Crystal record: Y4V3GaO12 (P-1)

Y4V3GaO12 was built from YGaO3 (Pnma) by replacing 75% of the Ga by Al in an ordered pattern, then replacing Al by V.

Structure relaxed by r2SCAN in the program VASP. Relaxed separately: PBEsol (VASP).

Computing times, on virtual CPUs of a shared Intel Xeon server
Method | k-points | One run
r2SCAN (VASP) | 7×5×7 | 33 min on 16 CPUs
PBEsol (VASP) | 7×5×7 | 11 min on 16 CPUs
One run is the wall time to compute the 20-atom cell from scratch, at fixed geometry with those k-points, plus any analysis of its bands, orbitals and charges, which differs between methods.

r2SCAN often misses the gap of magnetic compounds like this one. Bulk Y4V3GaO12 was computed with parallel spins. At its relaxed geometry under PBEsol, one antiparallel start ends about 105 meV per magnetic atom higher, and no other order was tried.

The crystal is triclinic (P-1). Its primitive cell in POSCAR format:
Y4V3GaO12
1.0
5.6029 -0.0142 0.0336
-0.0197 7.5616 -0.0099
0.0316 -0.0068 5.2647
O V Ga Y
12 3 1 4
Direct
0.4644 0.2521 0.6032
0.5356 0.7479 0.3968
0.0395 0.7468 0.114
0.9605 0.2532 0.886
0.1928 0.5578 0.694
0.8072 0.4422 0.306
0.302 0.4435 0.1877
0.698 0.5565 0.8123
0.6971 0.9438 0.809
0.3029 0.0562 0.191
0.8049 0.0532 0.3042
0.1951 0.9468 0.6958
0 0 0
0.5 0 0.5
0.5 0.5 0.5
0 0.5 0
0.0691 0.2514 0.4784
0.9309 0.7486 0.5216
0.4305 0.7485 0.9834
0.5695 0.2515 0.0166

Formation energy (eV/atom): r2SCAN gives −3.263, PBEsol gives −2.999
Spin moment per atom (μB): r2SCAN gives 0.30, PBEsol gives 0.30
Volume per atom (Å³): r2SCAN gives 11.15, PBEsol gives 10.94

It has no band gap in r2SCAN, and the states at the Fermi level are mainly V d. PBEsol+DMFT in the program w2dynamics has no result, as its self-consistent loop didn't settle.

At 0 K, the machine-learned potential MACE-MPA-0 finds no imaginary vibration in a supercell of 80 atoms.